Relaxed structures: La5AgSe8

In La5AgSe8, one Se atom in 16 (site 1 of 2) was replaced by S or Sb. All runs used one cell of 28 atoms, in which the atoms and the lattice relaxed.

La5AgSe8 (I-4), relaxed in r2SCAN:
{"group": "I-4", "cell": {"a": 9.033, "c": 9.161}, "sites": [["Ag", "2a", 0, 0, 0], ["La", "2d", 0, 0.5, 0.75], ["La", "8g", 0.1311, 0.7489, 0.3682], ["Se", "8g", 0.0678, 0.6828, 0.0459], ["Se", "8g", 0.0771, 0.8182, 0.6848]]}

S substituting for Se (site 1 of 2) in La5AgSe8 (I-4), 1 in 16, relaxed in r2SCAN:
28
Lattice="-8.989 -0.029 0.0097 -0.0287 -9.0751 -0.0032 -0.0099 0.0032 9.1285" pbc="T T T"
Se -0.653 -6.179 0.443
Se -8.36 -2.939 0.45
La -6.785 -5.758 1.23
La -2.225 -3.368 1.214
Se -3.839 -6.23 1.717
Se -5.183 -2.896 1.716
La -4.499 -0.026 2.326
Se -7.392 -8.396 2.911
Se -1.629 -0.741 2.896
La -1.218 -6.836 3.382
La -7.793 -2.292 3.403
Se -7.326 -5.152 4.178
Se -1.692 -3.969 4.165
Ag -4.521 -4.17 4.304
Se -3.872 -7.512 5.013
S -5.148 -1.605 5.05
La -6.731 -7.916 5.79
La -2.346 -1.225 5.763
Se -0.695 -7.426 6.279
Se -8.333 -1.691 6.277
La -9.01 -4.576 6.876
Se -6.139 -5.279 7.473
Se -2.901 -3.85 7.455
La -3.334 -6.833 7.945
La -5.687 -2.294 7.9
Se -6.191 -8.516 8.733
Se -2.852 -0.626 8.724
Ag -0.01 -0.037 8.844

S substituting for Se (site 1 of 2) in La5AgSe8 (I-4), 1 in 16, relaxed in PBEsol:
28
Lattice="-8.8508 -0.0019 0.0098 -0.0015 -8.915 -0.0107 -0.0101 0.0107 8.984" pbc="T T T"
Se -0.653 -6.067 0.411
Se -8.217 -2.876 0.416
La -6.669 -5.647 1.217
La -2.194 -3.329 1.189
Se -3.746 -6.084 1.732
Se -5.149 -2.881 1.708
La -4.433 -0.02 2.316
Se -7.285 -8.231 2.831
Se -1.585 -0.753 2.83
La -1.154 -6.728 3.331
La -7.698 -2.245 3.356
Se -7.294 -5.101 4.134
Se -1.581 -3.878 4.129
Ag -4.2 -3.741 4.096
Se -3.773 -7.377 4.915
S -5.104 -1.506 4.962
La -6.62 -7.761 5.696
La -2.29 -1.17 5.694
Se -0.7 -7.348 6.226
Se -8.182 -1.614 6.212
La -0.012 -4.482 6.773
Se -6.015 -5.187 7.327
Se -2.873 -3.76 7.3
La -3.296 -6.707 7.83
La -5.584 -2.237 7.774
Se -6.054 -8.33 8.628
Se -2.845 -0.633 8.634
Ag -0.02 -0.072 8.588

Sb substituting for Se (site 1 of 2) in La5AgSe8 (I-4), 1 in 16, relaxed in r2SCAN:
28
Lattice="-9.0845 0.0465 -0.0631 0.0468 -9.0346 0.0384 0.0637 -0.039 9.2373" pbc="T T T"
Se -8.476 -2.78 0.302
Se -0.554 -6.187 0.439
Ag -0.026 -9.014 0.451
La -6.782 -5.706 1.167
La -2.247 -3.323 1.219
Se -3.785 -6.103 1.671
Se -5.233 -2.858 1.665
La -4.487 -8.964 2.233
Se -7.376 -8.324 2.854
Se -1.674 -0.671 2.897
La -7.919 -2.269 3.243
La -1.15 -6.737 3.415
Se -7.481 -5.15 4.107
Se -1.554 -3.853 4.192
Sb -5.108 -1.806 4.901
Se -3.895 -7.298 5.017
Ag -4.687 -4.578 4.958
La -6.74 -7.819 5.792
La -2.089 -1.227 5.853
Se -8.154 -1.613 6.194
Se -0.642 -7.422 6.316
La -8.983 -4.505 6.855
Se -6.133 -5.209 7.506
Se -2.741 -3.861 7.559
La -3.266 -6.821 8
La -5.596 -2.254 8.051
Se -6.038 -8.395 8.762
Se -2.806 -0.646 8.776

Sb substituting for Se (site 1 of 2) in La5AgSe8 (I-4), 1 in 16, relaxed in PBEsol:
28
Lattice="-8.9122 -0.0024 -0.0505 -0.0019 -8.864 0.0379 0.0505 -0.0381 9.0979" pbc="T T T"
Se -8.295 -2.802 0.271
Se -0.602 -6.044 0.388
Ag -0.131 -8.819 0.549
La -6.69 -5.596 1.153
La -2.21 -3.287 1.193
Se -3.728 -5.98 1.683
Se -5.162 -2.846 1.681
La -4.453 -8.812 2.188
Se -7.317 -8.176 2.785
Se -1.623 -0.697 2.823
La -7.806 -2.253 3.194
La -1.157 -6.624 3.355
Se -7.372 -5.1 4.079
Se -1.544 -3.773 4.16
Sb -5.024 -1.807 4.796
Se -3.826 -7.249 4.918
Ag -4.7 -4.567 4.942
La -6.649 -7.729 5.711
La -2.061 -1.174 5.768
Se -7.98 -1.611 6.129
Se -0.68 -7.297 6.244
La -8.85 -4.459 6.747
Se -6.017 -5.175 7.374
Se -2.755 -3.768 7.409
La -3.256 -6.692 7.884
La -5.493 -2.254 7.927
Se -5.971 -8.255 8.662
Se -2.766 -0.662 8.671
